Relaxed structures: MnSnSe3

In MnSnSe3, the spins of the Mn atoms were started parallel, alternating in sign from one plane of Mn to the next, or absent. Indices refer to the conventional cell of the ordered crystal (R3). The atoms, the lattice and the sizes of the moments relaxed in each state.

MnSnSe3 (R3), spins ferromagnetic, relaxed in PBE (VASP):
{"group": "R3", "cell": {"a": 6.776, "c": 18.708}, "sites": [["Mn", "3a", 0, 0, 0.3297], ["Mn", "3a", 0, 0, 0.5048], ["Se", "9b", 0.0118, 0.37, 0.9186], ["Se", "9b", 0.0556, 0.6894, 0.0793], ["Sn", "3a", 0, 0, 0.6822], ["Sn", "3a", 0, 0, 0.9895]]}

MnSnSe3 (R3), spins alternating (0001) planes, relaxed in PBE (VASP):
{"group": "R3", "cell": {"a": 6.739, "c": 18.881}, "sites": [["Mn", "3a", 0, 0, 0.3274], ["Mn", "3a", 0, 0, 0.5078], ["Se", "9b", 0.0161, 0.3672, 0.9187], ["Se", "9b", 0.0573, 0.6844, 0.0786], ["Sn", "3a", 0, 0, 0.6807], ["Sn", "3a", 0, 0, 0.9922]]}

MnSnSe3 (R3), no spin, relaxed in PBE (VASP):
{"group": "R3", "cell": {"a": 6.814, "c": 16.808}, "sites": [["Mn", "3a", 0, 0, 0.5015], ["Mn", "3a", 0, 0, 0.6643], ["Se", "9b", 0.0201, 0.7271, 0.5827], ["Se", "9b", 0.0351, 0.3432, 0.4186], ["Sn", "3a", 0, 0, 0.0155], ["Sn", "3a", 0, 0, 0.3149]]}
